Relaxed structures: C4H10Cl2N10Zn

Hydrostatic pressure was applied to C4H10Cl2N10Zn. The atoms and the lattice relaxed at each pressure.

C4H10Cl2N10Zn (C2/c), relaxed in r2SCAN+rVV10:
{"group": "C2/c", "cell": {"a": 13.175, "b": 9.523, "c": 10.831, "beta": 122.79}, "sites": [["C", "8f", 0.0291, 0.3512, 0.4655], ["C", "8f", 0.1208, 0.2321, 0.0535], ["Cl", "8f", 0.1681, 0.035, 0.3482], ["H", "8f", 0.0788, 0.4161, 0.4343], ["H", "8f", 0.1977, 0.2871, 0.3395], ["H", "8f", 0.2057, 0.3125, 0.7786], ["H", "8f", 0.2343, 0.4229, 0.2754], ["H", "8f", 0.2413, 0.1072, 0.0501], ["N", "8f", 0.0234, 0.2148, 0.9185], ["N", "8f", 0.0713, 0.2904, 0.5914], ["N", "8f", 0.09, 0.3197, 0.1282], ["N", "8f", 0.1642, 0.3714, 0.2706], ["N", "8f", 0.2305, 0.1792, 0.1108], ["Zn", "4e", 0, 0.1013, 0.75]]}

C4H10Cl2N10Zn (C2/c), relaxed in rVV10:
{"group": "C2/c", "cell": {"a": 13.25, "b": 9.604, "c": 10.876, "beta": 122.61}, "sites": [["C", "8f", 0.0297, 0.351, 0.4646], ["C", "8f", 0.1203, 0.2313, 0.0542], ["Cl", "8f", 0.1705, 0.0361, 0.3511], ["H", "8f", 0.0793, 0.4156, 0.433], ["H", "8f", 0.1984, 0.2882, 0.3409], ["H", "8f", 0.2058, 0.313, 0.7786], ["H", "8f", 0.2334, 0.424, 0.2749], ["H", "8f", 0.2405, 0.1059, 0.0501], ["N", "8f", 0.0227, 0.2134, 0.9193], ["N", "8f", 0.0722, 0.2896, 0.5907], ["N", "8f", 0.0893, 0.3194, 0.1289], ["N", "8f", 0.1638, 0.3723, 0.2715], ["N", "8f", 0.2301, 0.1789, 0.1108], ["Zn", "4e", 0, 0.0988, 0.75]]}

C4H10Cl2N10Zn (C2/c), at 4 GPa, relaxed in r2SCAN+rVV10:
{"group": "C2/c", "cell": {"a": 12.483, "b": 8.932, "c": 10.376, "beta": 121.34}, "sites": [["C", "8f", 0.0328, 0.3647, 0.4537], ["C", "8f", 0.1223, 0.2392, 0.0586], ["Cl", "8f", 0.1678, 0.0517, 0.3597], ["H", "8f", 0.0836, 0.4341, 0.4186], ["H", "8f", 0.2022, 0.3126, 0.7692], ["H", "8f", 0.2097, 0.3054, 0.353], ["H", "8f", 0.2414, 0.4446, 0.2733], ["H", "8f", 0.2485, 0.1082, 0.0537], ["N", "8f", 0.0205, 0.2186, 0.9227], ["N", "8f", 0.0774, 0.2982, 0.5828], ["N", "8f", 0.0906, 0.332, 0.1375], ["N", "8f", 0.1713, 0.3922, 0.279], ["N", "8f", 0.2376, 0.1879, 0.1152], ["Zn", "4e", 0, 0.1011, 0.75]]}

C4H10Cl2N10Zn (C2/c), at 4 GPa, relaxed in rVV10:
{"group": "C2/c", "cell": {"a": 12.58, "b": 8.998, "c": 10.376, "beta": 120.74}, "sites": [["C", "8f", 0.0362, 0.3614, 0.4564], ["C", "8f", 0.1192, 0.2359, 0.0567], ["Cl", "8f", 0.1684, 0.06, 0.3653], ["H", "8f", 0.0869, 0.4312, 0.4213], ["H", "8f", 0.2046, 0.3092, 0.7725], ["H", "8f", 0.2103, 0.3136, 0.3495], ["H", "8f", 0.2343, 0.4521, 0.2612], ["H", "8f", 0.2464, 0.1057, 0.0523], ["N", "8f", 0.0179, 0.2109, 0.9224], ["N", "8f", 0.0804, 0.2908, 0.5838], ["N", "8f", 0.0869, 0.3315, 0.1341], ["N", "8f", 0.1675, 0.3978, 0.2729], ["N", "8f", 0.2344, 0.1864, 0.1126], ["Zn", "4e", 0, 0.091, 0.75]]}

C4H10Cl2N10Zn (C2/c), at 8 GPa, relaxed in r2SCAN+rVV10:
{"group": "C2/c", "cell": {"a": 11.992, "b": 8.694, "c": 10.131, "beta": 120.03}, "sites": [["C", "8f", 0.0364, 0.3717, 0.451], ["C", "8f", 0.1217, 0.2393, 0.0592], ["Cl", "8f", 0.1654, 0.0638, 0.3686], ["H", "8f", 0.0878, 0.4451, 0.4142], ["H", "8f", 0.2013, 0.3137, 0.7663], ["H", "8f", 0.2168, 0.3144, 0.3545], ["H", "8f", 0.2442, 0.4537, 0.2639], ["H", "8f", 0.247, 0.3946, 0.9442], ["N", "8f", 0.0176, 0.2172, 0.9236], ["N", "8f", 0.0821, 0.3013, 0.5805], ["N", "8f", 0.0892, 0.3361, 0.1392], ["N", "8f", 0.1745, 0.4013, 0.2778], ["N", "8f", 0.2411, 0.1896, 0.1162], ["Zn", "4e", 0, 0.0985, 0.75]]}

C4H10Cl2N10Zn (C2/c), at 8 GPa, relaxed in rVV10:
{"group": "C2/c", "cell": {"a": 12.102, "b": 8.771, "c": 10.173, "beta": 119.79}, "sites": [["C", "8f", 0.0365, 0.3709, 0.451], ["C", "8f", 0.1211, 0.2377, 0.0592], ["Cl", "8f", 0.1672, 0.0649, 0.3689], ["H", "8f", 0.0875, 0.444, 0.4137], ["H", "8f", 0.2016, 0.3139, 0.7681], ["H", "8f", 0.2173, 0.3158, 0.3545], ["H", "8f", 0.2423, 0.455, 0.2615], ["H", "8f", 0.2485, 0.3966, 0.9458], ["N", "8f", 0.0173, 0.2149, 0.9239], ["N", "8f", 0.0823, 0.2998, 0.5805], ["N", "8f", 0.0885, 0.3351, 0.1391], ["N", "8f", 0.1737, 0.4021, 0.2774], ["N", "8f", 0.2398, 0.1877, 0.1149], ["Zn", "4e", 0, 0.0947, 0.75]]}

C4H10Cl2N10Zn (C2/c), at 12 GPa, relaxed in r2SCAN+rVV10:
{"group": "C2/c", "cell": {"a": 11.612, "b": 8.571, "c": 9.962, "beta": 119.18}, "sites": [["C", "8f", 0.0369, 0.3787, 0.4471], ["C", "8f", 0.1227, 0.2394, 0.0613], ["Cl", "8f", 0.1628, 0.0683, 0.3727], ["H", "8f", 0.0883, 0.4553, 0.4091], ["H", "8f", 0.1993, 0.317, 0.7633], ["H", "8f", 0.2229, 0.3159, 0.3579], ["H", "8f", 0.2435, 0.3966, 0.943], ["H", "8f", 0.2496, 0.045, 0.7376], ["N", "8f", 0.0166, 0.219, 0.925], ["N", "8f", 0.0839, 0.308, 0.5782], ["N", "8f", 0.0901, 0.3381, 0.1429], ["N", "8f", 0.1797, 0.4037, 0.2805], ["N", "8f", 0.2451, 0.1901, 0.118], ["Zn", "4e", 0, 0.1012, 0.75]]}

C4H10Cl2N10Zn (C2/c), at 12 GPa, relaxed in rVV10:
{"group": "C2/c", "cell": {"a": 11.697, "b": 8.639, "c": 10.001, "beta": 118.83}, "sites": [["C", "8f", 0.0375, 0.3773, 0.448], ["C", "8f", 0.1217, 0.2369, 0.0605], ["Cl", "8f", 0.1643, 0.0706, 0.374], ["H", "8f", 0.0886, 0.4536, 0.4095], ["H", "8f", 0.1999, 0.3183, 0.7655], ["H", "8f", 0.2227, 0.3173, 0.3567], ["H", "8f", 0.2447, 0.3994, 0.9448], ["H", "8f", 0.2485, 0.4554, 0.2587], ["N", "8f", 0.016, 0.2158, 0.9248], ["N", "8f", 0.0846, 0.3051, 0.5785], ["N", "8f", 0.0891, 0.3366, 0.1419], ["N", "8f", 0.1785, 0.4044, 0.2786], ["N", "8f", 0.2436, 0.1873, 0.1162], ["Zn", "4e", 0, 0.0963, 0.75]]}

C4H10Cl2N10Zn (C2/c), at 16 GPa, relaxed in r2SCAN+rVV10:
{"group": "C2/c", "cell": {"a": 11.253, "b": 8.497, "c": 9.8, "beta": 118.16}, "sites": [["C", "8f", 0.0381, 0.3842, 0.4456], ["C", "8f", 0.122, 0.2371, 0.0618], ["Cl", "8f", 0.1597, 0.0731, 0.3772], ["H", "8f", 0.0891, 0.4645, 0.4067], ["H", "8f", 0.199, 0.3227, 0.7624], ["H", "8f", 0.2274, 0.3158, 0.3585], ["H", "8f", 0.2421, 0.4015, 0.9436], ["H", "8f", 0.2452, 0.0457, 0.7421], ["N", "8f", 0.0144, 0.2188, 0.9252], ["N", "8f", 0.0864, 0.3128, 0.5775], ["N", "8f", 0.0897, 0.3384, 0.1445], ["N", "8f", 0.1833, 0.404, 0.2805], ["N", "8f", 0.2471, 0.1872, 0.118], ["Zn", "4e", 0, 0.1016, 0.75]]}

C4H10Cl2N10Zn (C2/c), at 16 GPa, relaxed in rVV10:
{"group": "C2/c", "cell": {"a": 11.311, "b": 8.578, "c": 9.829, "beta": 117.69}, "sites": [["C", "8f", 0.0385, 0.3836, 0.4464], ["C", "8f", 0.1213, 0.2352, 0.0613], ["Cl", "8f", 0.1599, 0.0759, 0.3783], ["H", "8f", 0.0894, 0.4631, 0.4068], ["H", "8f", 0.1992, 0.3235, 0.7646], ["H", "8f", 0.2276, 0.318, 0.3572], ["H", "8f", 0.2429, 0.4038, 0.9453], ["H", "8f", 0.2471, 0.0447, 0.746], ["N", "8f", 0.0142, 0.2164, 0.9252], ["N", "8f", 0.0866, 0.3111, 0.5778], ["N", "8f", 0.0888, 0.3374, 0.1438], ["N", "8f", 0.1821, 0.4052, 0.2785], ["N", "8f", 0.2459, 0.1847, 0.1164], ["Zn", "4e", 0, 0.0976, 0.75]]}
